Relaxed structures: TiPd5Sb

In TiPd5Sb, every Pd atom was replaced by Ni, Cu or Zn. Each began in the structure of TiPd5Sb, and the atoms and the lattice relaxed within its symmetry.

TiPd5Sb (P4/mmm), relaxed in SG4 (VASP):
{"group": "P4/mmm", "cell": {"a": 3.923, "c": 7.428}, "sites": [["Pd", "1c", 0.5, 0.5, 0], ["Pd", "4i", 0, 0.5, 0.2548], ["Sb", "1d", 0.5, 0.5, 0.5], ["Ti", "1a", 0, 0, 0]]}

TiPd5Sb (P4/mmm), relaxed in LDA (VASP):
{"group": "P4/mmm", "cell": {"a": 3.889, "c": 7.408}, "sites": [["Pd", "1c", 0.5, 0.5, 0], ["Pd", "4i", 0, 0.5, 0.2532], ["Sb", "1d", 0.5, 0.5, 0.5], ["Ti", "1a", 0, 0, 0]]}

TiPd5Sb (P4/mmm), relaxed in LAK (VASP):
{"group": "P4/mmm", "cell": {"a": 4.066, "c": 7.596}, "sites": [["Pd", "1c", 0.5, 0.5, 0], ["Pd", "4i", 0, 0.5, 0.2532], ["Sb", "1d", 0.5, 0.5, 0.5], ["Ti", "1a", 0, 0, 0]]}

TiPd5Sb (P4/mmm), relaxed in WC (SIESTA):
{"group": "P4/mmm", "cell": {"a": 3.919, "c": 7.552}, "sites": [["Pd", "1c", 0.5, 0.5, 0], ["Pd", "4i", 0, 0.5, 0.2499], ["Sb", "1d", 0.5, 0.5, 0.5], ["Ti", "1a", 0, 0, 0]]}

TiNi5Sb (P4/mmm), relaxed in PBEsol (our DFT code):
{"group": "P4/mmm", "cell": {"a": 3.569, "c": 7.187}, "sites": [["Ni", "1c", 0.5, 0.5, 0], ["Ni", "4i", 0, 0.5, 0.2449], ["Sb", "1d", 0.5, 0.5, 0.5], ["Ti", "1a", 0, 0, 0]]}

TiNi5Sb (P4/mmm), relaxed in SG4 (VASP):
{"group": "P4/mmm", "cell": {"a": 3.57, "c": 7.195}, "sites": [["Ni", "1c", 0.5, 0.5, 0], ["Ni", "4i", 0, 0.5, 0.2453], ["Sb", "1d", 0.5, 0.5, 0.5], ["Ti", "1a", 0, 0, 0]]}

TiNi5Sb (P4/mmm), relaxed in LDA (VASP):
{"group": "P4/mmm", "cell": {"a": 3.535, "c": 7.125}, "sites": [["Ni", "1c", 0.5, 0.5, 0], ["Ni", "4i", 0, 0.5, 0.2441], ["Sb", "1d", 0.5, 0.5, 0.5], ["Ti", "1a", 0, 0, 0]]}

TiNi5Sb (P4/mmm), relaxed in LAK (VASP):
{"group": "P4/mmm", "cell": {"a": 3.675, "c": 7.25}, "sites": [["Ni", "1c", 0.5, 0.5, 0], ["Ni", "4i", 0, 0.5, 0.2451], ["Sb", "1d", 0.5, 0.5, 0.5], ["Ti", "1a", 0, 0, 0]]}

TiNi5Sb (P4/mmm), relaxed in HSE06 (our DFT code):
{"group": "P4/mmm", "cell": {"a": 3.609, "c": 7.066}, "sites": [["Ni", "1c", 0.5, 0.5, 0], ["Ni", "4i", 0, 0.5, 0.2471], ["Sb", "1d", 0.5, 0.5, 0.5], ["Ti", "1a", 0, 0, 0]]}

TiNi5Sb (P4/mmm), relaxed in WC (SIESTA):
{"group": "P4/mmm", "cell": {"a": 3.56, "c": 7.269}, "sites": [["Ni", "1c", 0.5, 0.5, 0], ["Ni", "4i", 0, 0.5, 0.2422], ["Sb", "1d", 0.5, 0.5, 0.5], ["Ti", "1a", 0, 0, 0]]}

TiCu5Sb (P4/mmm), relaxed in PBEsol (our DFT code):
{"group": "P4/mmm", "cell": {"a": 3.661, "c": 7.663}, "sites": [["Cu", "1c", 0.5, 0.5, 0], ["Cu", "4i", 0, 0.5, 0.2408], ["Sb", "1d", 0.5, 0.5, 0.5], ["Ti", "1a", 0, 0, 0]]}

TiCu5Sb (P4/mmm), relaxed in SG4 (VASP):
{"group": "P4/mmm", "cell": {"a": 3.66, "c": 7.686}, "sites": [["Cu", "1c", 0.5, 0.5, 0], ["Cu", "4i", 0, 0.5, 0.2416], ["Sb", "1d", 0.5, 0.5, 0.5], ["Ti", "1a", 0, 0, 0]]}

TiCu5Sb (P4/mmm), relaxed in LDA (VASP):
{"group": "P4/mmm", "cell": {"a": 3.628, "c": 7.581}, "sites": [["Cu", "1c", 0.5, 0.5, 0], ["Cu", "4i", 0, 0.5, 0.2404], ["Sb", "1d", 0.5, 0.5, 0.5], ["Ti", "1a", 0, 0, 0]]}

TiCu5Sb (P4/mmm), relaxed in LAK (VASP):
{"group": "P4/mmm", "cell": {"a": 3.757, "c": 7.861}, "sites": [["Cu", "1c", 0.5, 0.5, 0], ["Cu", "4i", 0, 0.5, 0.2408], ["Sb", "1d", 0.5, 0.5, 0.5], ["Ti", "1a", 0, 0, 0]]}

TiCu5Sb (P4/mmm), relaxed in HSE06 (our DFT code):
{"group": "P4/mmm", "cell": {"a": 3.7, "c": 7.815}, "sites": [["Cu", "1c", 0.5, 0.5, 0], ["Cu", "4i", 0, 0.5, 0.2422], ["Sb", "1d", 0.5, 0.5, 0.5], ["Ti", "1a", 0, 0, 0]]}

TiCu5Sb (P4/mmm), relaxed in WC (SIESTA):
{"group": "P4/mmm", "cell": {"a": 3.637, "c": 7.828}, "sites": [["Cu", "1c", 0.5, 0.5, 0], ["Cu", "4i", 0, 0.5, 0.2367], ["Sb", "1d", 0.5, 0.5, 0.5], ["Ti", "1a", 0, 0, 0]]}

TiZn5Sb (P4/mmm), relaxed in PBEsol (our DFT code):
{"group": "P4/mmm", "cell": {"a": 3.822, "c": 8.099}, "sites": [["Sb", "1d", 0.5, 0.5, 0.5], ["Ti", "1a", 0, 0, 0], ["Zn", "1c", 0.5, 0.5, 0], ["Zn", "4i", 0, 0.5, 0.2435]]}

TiZn5Sb (P4/mmm), relaxed in SG4 (VASP):
{"group": "P4/mmm", "cell": {"a": 3.824, "c": 8.109}, "sites": [["Sb", "1d", 0.5, 0.5, 0.5], ["Ti", "1a", 0, 0, 0], ["Zn", "1c", 0.5, 0.5, 0], ["Zn", "4i", 0, 0.5, 0.2442]]}

TiZn5Sb (P4/mmm), relaxed in LDA (VASP):
{"group": "P4/mmm", "cell": {"a": 3.775, "c": 8.049}, "sites": [["Sb", "1d", 0.5, 0.5, 0.5], ["Ti", "1a", 0, 0, 0], ["Zn", "1c", 0.5, 0.5, 0], ["Zn", "4i", 0, 0.5, 0.2421]]}

TiZn5Sb (P4/mmm), relaxed in LAK (VASP):
{"group": "P4/mmm", "cell": {"a": 3.932, "c": 8.231}, "sites": [["Sb", "1d", 0.5, 0.5, 0.5], ["Ti", "1a", 0, 0, 0], ["Zn", "1c", 0.5, 0.5, 0], ["Zn", "4i", 0, 0.5, 0.2463]]}

TiZn5Sb (P4/mmm), relaxed in HSE06 (our DFT code):
{"group": "P4/mmm", "cell": {"a": 3.898, "c": 8.145}, "sites": [["Sb", "1d", 0.5, 0.5, 0.5], ["Ti", "1a", 0, 0, 0], ["Zn", "1c", 0.5, 0.5, 0], ["Zn", "4i", 0, 0.5, 0.247]]}

TiZn5Sb (P4/mmm), relaxed in WC (SIESTA):
{"group": "P4/mmm", "cell": {"a": 3.793, "c": 8.163}, "sites": [["Sb", "1d", 0.5, 0.5, 0.5], ["Ti", "1a", 0, 0, 0], ["Zn", "1c", 0.5, 0.5, 0], ["Zn", "4i", 0, 0.5, 0.2393]]}

TiNi5Sb (P4/mmm), held on the lattice of TiPd5Sb, relaxed in r2SCAN (our DFT code):
{"group": "P4/mmm", "cell": {"a": 3.958, "c": 7.474}, "sites": [["Ni", "1c", 0.5, 0.5, 0], ["Ni", "4i", 0, 0.5, 0.2286], ["Sb", "1d", 0.5, 0.5, 0.5], ["Ti", "1a", 0, 0, 0]]}

TiNi5Sb (P4/mmm), held on the lattice of TiPd5Sb, relaxed in PBEsol (our DFT code):
{"group": "P4/mmm", "cell": {"a": 3.923, "c": 7.448}, "sites": [["Ni", "1c", 0.5, 0.5, 0], ["Ni", "4i", 0, 0.5, 0.2291], ["Sb", "1d", 0.5, 0.5, 0.5], ["Ti", "1a", 0, 0, 0]]}

TiNi5Sb (P4/mmm), held on the lattice of TiPd5Sb, relaxed in SG4 (VASP):
{"group": "P4/mmm", "cell": {"a": 3.923, "c": 7.428}, "sites": [["Ni", "1c", 0.5, 0.5, 0], ["Ni", "4i", 0, 0.5, 0.2319], ["Sb", "1d", 0.5, 0.5, 0.5], ["Ti", "1a", 0, 0, 0]]}

TiNi5Sb (P4/mmm), held on the lattice of TiPd5Sb, relaxed in LDA (VASP):
{"group": "P4/mmm", "cell": {"a": 3.889, "c": 7.408}, "sites": [["Ni", "1c", 0.5, 0.5, 0], ["Ni", "4i", 0, 0.5, 0.2269], ["Sb", "1d", 0.5, 0.5, 0.5], ["Ti", "1a", 0, 0, 0]]}

TiNi5Sb (P4/mmm), held on the lattice of TiPd5Sb, relaxed in LAK (VASP):
{"group": "P4/mmm", "cell": {"a": 4.066, "c": 7.597}, "sites": [["Ni", "1c", 0.5, 0.5, 0], ["Ni", "4i", 0, 0.5, 0.2253], ["Sb", "1d", 0.5, 0.5, 0.5], ["Ti", "1a", 0, 0, 0]]}

TiNi5Sb (P4/mmm), held on the lattice of TiPd5Sb, relaxed in HSE06 (our DFT code):
{"group": "P4/mmm", "cell": {"a": 3.96, "c": 7.405}, "sites": [["Ni", "1c", 0.5, 0.5, 0], ["Ni", "4i", 0, 0.5, 0.2324], ["Sb", "1d", 0.5, 0.5, 0.5], ["Ti", "1a", 0, 0, 0]]}

TiNi5Sb (P4/mmm), held on the lattice of TiPd5Sb, relaxed in WC (SIESTA):
{"group": "P4/mmm", "cell": {"a": 3.919, "c": 7.552}, "sites": [["Ni", "1c", 0.5, 0.5, 0], ["Ni", "4i", 0, 0.5, 0.2234], ["Sb", "1d", 0.5, 0.5, 0.5], ["Ti", "1a", 0, 0, 0]]}
